Relaxed structures: Te2TiO6

In Te2TiO6, every Ti atom was replaced by Si, Sn or Pb. Each began in the structure of Te2TiO6, and the atoms and the lattice relaxed within its symmetry.

Te2SnO6 (P21/c), held on the lattice of Te2TiO6, relaxed in PBEsol (VASP):
{"group": "P2_1/c", "cell": {"a": 5.376, "b": 6.876, "c": 9.436, "beta": 123.68}, "sites": [["O", "4e", 0.1695, 0.1584, 0.4929], ["O", "4e", 0.2184, 0.7373, 0.9069], ["O", "4e", 0.3361, 0.0849, 0.2548], ["Sn", "2d", 0.5, 0, 0.5], ["Te", "4e", 0.1839, 0.1572, 0.701]]}
